Relaxed structures: Ni2GaP

Films of Ni2GaP were cut with (001) or (010) faces. Each has the bulk's composition, and bare surfaces. Indices refer to the conventional cell of the ordered crystal (P21/c). The in-plane lattice was held at the bulk's, and all atoms relaxed.

Ni2GaP (P21/c), relaxed in PBEsol:
{"group": "P2_1/c", "cell": {"a": 6.787, "b": 5.573, "c": 5.175, "beta": 90.39}, "sites": [["Ga", "4e", 0.3835, 0.6121, 0.6937], ["Ni", "4e", 0.0951, 0.6955, 0.9938], ["Ni", "4e", 0.3388, 0.1898, 0.5091], ["P", "4e", 0.1297, 0.0658, 0.8148]]}

Ni2GaP (P21/c), relaxed in r2SCAN+rVV10:
{"group": "P2_1/c", "cell": {"a": 6.814, "b": 5.573, "c": 5.174, "beta": 90.39}, "sites": [["Ga", "4e", 0.3834, 0.6113, 0.6939], ["Ni", "4e", 0.0957, 0.6971, 0.9949], ["Ni", "4e", 0.3404, 0.1908, 0.508], ["P", "4e", 0.1306, 0.0663, 0.813]]}

The (001) surface of Ni2GaP (P21/c), 7.8 Å film, relaxed in r2SCAN:
24
Lattice="6.8393 0 0 0 5.595 0 0 0 20.1902" pbc="T T F"
Ga 4.318 1.2 6.492
P 0.979 2.551 6.557
Ni 6.392 1.173 7.547
Ni 0.66 4.499 7.54
Ni 2.249 1.086 7.555
Ni 4.624 4.694 7.622
P 5.976 3.178 8.343
Ga 2.704 3.432 8.289
P 0.901 0.342 9.166
Ga 4.179 0.735 9.217
Ni 4.512 3.772 10.042
Ni 6.216 1.706 10.092
Ni 2.255 1.823 10.149
Ni 0.552 3.889 10.098
Ga 2.588 4.86 10.973
P 5.866 5.253 11.024
P 0.792 2.417 11.847
Ga 4.064 2.163 11.901
Ni 2.143 0.901 12.568
Ni 0.375 4.422 12.644
Ni 4.519 4.509 12.635
Ni 6.107 1.096 12.65
P 5.788 3.044 13.633
Ga 2.45 4.395 13.699

The (001) surface of Ni2GaP (P21/c), 7.8 Å film, relaxed in PBEsol:
24
Lattice="6.7876 0 0 0 5.5729 0 0 0 20.1902" pbc="T T F"
Ga 4.268 1.258 6.505
P 0.951 2.542 6.569
Ni 0.65 4.494 7.532
Ni 2.21 1.07 7.571
Ni 6.336 1.153 7.563
Ni 4.606 4.695 7.61
P 5.927 3.163 8.343
Ga 2.684 3.434 8.295
P 0.887 0.335 9.186
Ga 4.142 0.741 9.216
Ni 4.486 3.744 10.032
Ni 6.167 1.71 10.104
Ni 0.549 3.862 10.086
Ni 2.23 1.829 10.159
Ga 2.575 4.832 10.974
P 5.829 5.238 11.004
P 0.789 2.41 11.848
Ga 4.032 2.139 11.895
Ni 2.11 0.877 12.58
Ni 0.38 4.42 12.627
Ni 4.506 4.503 12.62
Ni 6.067 1.078 12.658
P 5.765 3.031 13.621
Ga 2.448 4.315 13.685

The (001) surface of Ni2GaP (P21/c), 7.8 Å film, relaxed in r2SCAN+rVV10:
24
Lattice="6.8147 0 0 0 5.5725 0 0 0 20.1902" pbc="T T F"
Ga 4.3 1.213 6.495
P 0.974 2.54 6.556
Ni 0.657 4.485 7.54
Ni 2.238 1.074 7.56
Ni 6.366 1.164 7.554
Ni 4.6 4.677 7.616
P 5.949 3.167 8.343
Ga 2.688 3.419 8.298
P 0.899 0.341 9.174
Ga 4.164 0.731 9.216
Ni 4.492 3.752 10.038
Ni 6.19 1.703 10.095
Ni 0.553 3.87 10.095
Ni 2.251 1.821 10.152
Ga 2.579 4.842 10.975
P 5.844 5.232 11.016
P 0.794 2.405 11.847
Ga 4.055 2.154 11.893
Ni 2.143 0.895 12.574
Ni 0.377 4.409 12.636
Ni 4.505 4.498 12.63
Ni 6.086 1.087 12.65
P 5.769 3.033 13.634
Ga 2.443 4.36 13.696

The (010) surface of Ni2GaP (P21/c), 8.4 Å film, relaxed in r2SCAN:
24
Lattice="5.1858 0.0003 0 -0.0465 6.8392 0 0 0 20.6331" pbc="T T F"
P 3.548 5.998 6.335
Ga 3.692 2.608 7.031
Ni 5.045 0.526 7.324
Ni 5.028 4.633 7.292
Ni 2.533 4.64 7.733
Ni 2.58 0.557 7.771
Ga 1.107 2.593 8.051
P 0.987 5.968 8.516
P 4.143 0.889 9.311
Ga 4.078 4.206 9.568
Ni 2.59 2.307 10.012
Ni 2.58 6.185 10.081
Ni -0.003 2.307 10.621
Ni -0.013 6.185 10.552
Ga 1.485 4.206 11.065
P 1.55 0.889 11.322
P 3.58 5.968 12.118
Ga 3.7 2.593 12.583
Ni 5.173 0.557 12.862
Ni 5.126 4.64 12.9
Ni 2.452 0.526 13.309
Ni 2.435 4.633 13.341
Ga 1.1 2.608 13.602
P 0.955 5.997 14.298

The (010) surface of Ni2GaP (P21/c), 8.4 Å film, relaxed in PBEsol:
24
Lattice="5.1752 0.0003 0 -0.0462 6.7875 0 0 0 20.6331" pbc="T T F"
P 3.518 5.935 6.336
Ga 3.676 2.59 7.019
Ni 5.031 0.513 7.297
Ni 5.016 4.603 7.298
Ni 2.57 0.549 7.78
Ni 2.523 4.609 7.784
Ga 1.089 2.572 8.076
P 0.965 5.937 8.535
P 4.167 0.885 9.295
Ga 4.094 4.172 9.581
Ni 2.598 2.276 9.987
Ni 2.587 6.156 10.057
Ni 0.01 2.276 10.646
Ni -0.001 6.155 10.577
Ga 1.507 4.172 11.052
P 1.579 0.885 11.338
P 3.552 5.937 12.098
Ga 3.677 2.572 12.558
Ni 5.111 4.61 12.849
Ni 5.158 0.549 12.853
Ni 2.443 0.513 13.336
Ni 2.429 4.603 13.335
Ga 1.088 2.59 13.614
P 0.931 5.935 14.297

The (010) surface of Ni2GaP (P21/c), 8.4 Å film, relaxed in r2SCAN+rVV10:
24
Lattice="5.1736 0 0 -0.0467 6.8146 0 0 0 20.6331" pbc="T T F"
P 3.528 5.969 6.336
Ga 3.678 2.598 7.03
Ni 5.032 0.521 7.32
Ni 5.015 4.616 7.297
Ni 2.572 0.555 7.779
Ni 2.528 4.621 7.758
Ga 1.098 2.583 8.061
P 0.978 5.948 8.525
P 4.145 0.89 9.308
Ga 4.08 4.191 9.573
Ni 2.587 2.301 10.001
Ni 2.578 6.166 10.074
Ni 0 2.301 10.632
Ni -0.008 6.166 10.559
Ga 1.493 4.191 11.06
P 1.558 0.89 11.325
P 3.564 5.948 12.108
Ga 3.685 2.583 12.572
Ni 5.159 0.555 12.854
Ni 5.114 4.621 12.875
Ni 2.445 0.521 13.313
Ni 2.429 4.616 13.336
Ga 1.092 2.598 13.603
P 0.941 5.969 14.297
